TiPtAl2 (Fm-3m)

TiPtAl2 was derived from NbNiAl2 (I4/mmm; itself made from NbAl3 by substitution) by replacing Nb by Ti, then replacing Ni by Pt.

Method
We optimised the atoms and lattice with plane-wave PBE in VASP, keeping the symmetry. For comparison we relaxed it with the machine-learned potential PET-OMat-S, r2SCAN (our DFT code) and PBEsol (our DFT code).

Computing times, on virtual CPUs of a shared Intel Xeon (Granite Rapids) server
Method | k-points | One run
PBE (VASP) | 11×11×11 | not given
PBEsol (our DFT code) | 11×11×11 | 15 s on 1 CPU
r2SCAN (our DFT code) | 11×11×11 | 68 s on 1 CPU
PET-OMat-S | n/a | under 1 s on 1 CPU
One run is the wall time to compute the 4-atom cell from scratch, at fixed geometry with those k-points, plus any analysis of its bands, orbitals and charges, which differs between methods.

The density of states is a broadened average over interpolated bands, and can be 20% or more from the value at the Fermi level itself. Bulk TiPtAl2 was computed with parallel spins. At its relaxed geometry under PBE, the lower of two antiparallel starts ends about 45 meV per magnetic atom higher, and no other order was tried.

Properties
Formation energy (eV/atom): PBE gives −0.618, PET-OMat-S gives −0.621, PBEsol gives −0.622
Spin moment per atom (μB): PBE gives 0.53, r2SCAN gives 0.56, PBEsol gives 0.52
Volume per atom (Å³): PBE gives 15.19, PET-OMat-S gives 15.19, r2SCAN gives 14.93, PBEsol gives 14.75
Bulk modulus (GPa): PBE gives 141, PET-OMat-S gives 137, r2SCAN gives 154, PBEsol gives 153
Density of states at E_F (states/eV per atom): PBE gives 0.68, r2SCAN gives 0.44, PBEsol gives 0.70
Shear modulus (GPa): PBE gives 54, PET-OMat-S gives 41, r2SCAN gives 73, PBEsol gives 59
Debye temperature from elasticity (K): PBE gives 347, PET-OMat-S gives 303, r2SCAN gives 400, PBEsol gives 361
Highest phonon at Γ (cm⁻¹): PBE gives 316, PET-OMat-S gives 317, PBEsol gives 327

It has no band gap in PBE, and the states at the Fermi level are mainly Ti d. The force field EAM disagrees on the volume per atom, giving 16.60 Å³.

Stability
At 0 K, PBE finds no imaginary vibration at the zone centre.

Structure
The crystal is cubic, Fm-3m (No. 225), with a = 6.240 Å. Its sites are Al 8c (1/4, 1/4, 1/4); Pt 4b (0, 0, 1/2); Ti 4a (0, 0, 0).